Relaxed structures: Mn3Ir

One point defect at a time was put into Mn3Ir: Mn vacancy; Mn-on-Ir antisite; C interstitial. The perfect cell has 32 atoms. Its lattice was held, and the atoms relaxed.

Mn3Ir (Pm-3m), spin-polarized, relaxed in r2SCAN:
{"group": "Pm-3m", "cell": {"a": 3.911}, "sites": [["Ir", "1a", 0, 0, 0], ["Mn", "3c", 0, 0.5, 0.5]]}

A neutral Mn vacancy in Mn3Ir (Pm-3m), 32-atom cell, spin-polarized, relaxed in r2SCAN (doubtful: the cells may differ in a second way, such as a distortion that only some of them made, so their differences needn't come from the stated change):
{"group": "P4/mmm", "cell": {"a": 7.823, "c": 7.823}, "sites": [["Ir", "4j", 0.2694, 0.2694, 0], ["Ir", "4k", 0.2374, 0.2374, 0.5], ["Mn", "1b", 0, 0, 0.5], ["Mn", "1c", 0.5, 0.5, 0], ["Mn", "1d", 0.5, 0.5, 0.5], ["Mn", "2e", 0, 0.5, 0.5], ["Mn", "2f", 0, 0.5, 0], ["Mn", "8s", 0, 0.2435, 0.2275], ["Mn", "8t", 0.2473, 0.5, 0.2614]]}

A neutral Mn vacancy in Mn3Ir (Pm-3m), 32-atom cell, spin-polarized, relaxed in PBEsol (doubtful):
{"group": "P4/mmm", "cell": {"a": 7.14, "c": 7.14}, "sites": [["Ir", "4j", 0.2437, 0.2437, 0], ["Ir", "4k", 0.2511, 0.2511, 0.5], ["Mn", "1b", 0, 0, 0.5], ["Mn", "1c", 0.5, 0.5, 0], ["Mn", "1d", 0.5, 0.5, 0.5], ["Mn", "2e", 0, 0.5, 0.5], ["Mn", "2f", 0, 0.5, 0], ["Mn", "8s", 0, 0.2508, 0.2508], ["Mn", "8t", 0.2509, 0.5, 0.249]]}

A neutral Mn-on-Ir antisite in Mn3Ir (Pm-3m), 32-atom cell, spin-polarized, relaxed in r2SCAN:
{"group": "Pm-3m", "cell": {"a": 7.823}, "sites": [["Ir", "1b", 0.5, 0.5, 0.5], ["Ir", "3c", 0, 0.5, 0.5], ["Ir", "3d", 0, 0, 0.5], ["Mn", "1a", 0, 0, 0], ["Mn", "12i", 0, 0.251, 0.251], ["Mn", "12j", 0.2503, 0.2503, 0.5]]}

A neutral Mn-on-Ir antisite in Mn3Ir (Pm-3m), 32-atom cell, spin-polarized, relaxed in PBEsol:
{"group": "Pm-3m", "cell": {"a": 7.14}, "sites": [["Ir", "1b", 0.5, 0.5, 0.5], ["Ir", "3c", 0, 0.5, 0.5], ["Ir", "3d", 0, 0, 0.5], ["Mn", "1a", 0, 0, 0], ["Mn", "12i", 0, 0.2445, 0.2445], ["Mn", "12j", 0.2507, 0.2507, 0.5]]}

A neutral C interstitial in Mn3Ir (Pm-3m), 32-atom cell, spin-polarized, relaxed in r2SCAN:
{"group": "Pm-3m", "cell": {"a": 7.823}, "sites": [["C", "1a", 0, 0, 0], ["Ir", "8g", 0.2549, 0.2549, 0.2549], ["Mn", "6e", 0, 0, 0.2518], ["Mn", "6f", 0.2536, 0.5, 0.5], ["Mn", "12h", 0, 0.2519, 0.5]]}

A neutral C interstitial in Mn3Ir (Pm-3m), 32-atom cell, spin-polarized, relaxed in PBEsol (doubtful):
{"group": "Pm-3m", "cell": {"a": 7.14}, "sites": [["C", "1a", 0, 0, 0], ["Ir", "8g", 0.2522, 0.2522, 0.2522], ["Mn", "6e", 0, 0, 0.2719], ["Mn", "6f", 0.2361, 0.5, 0.5], ["Mn", "12h", 0, 0.2509, 0.5]]}
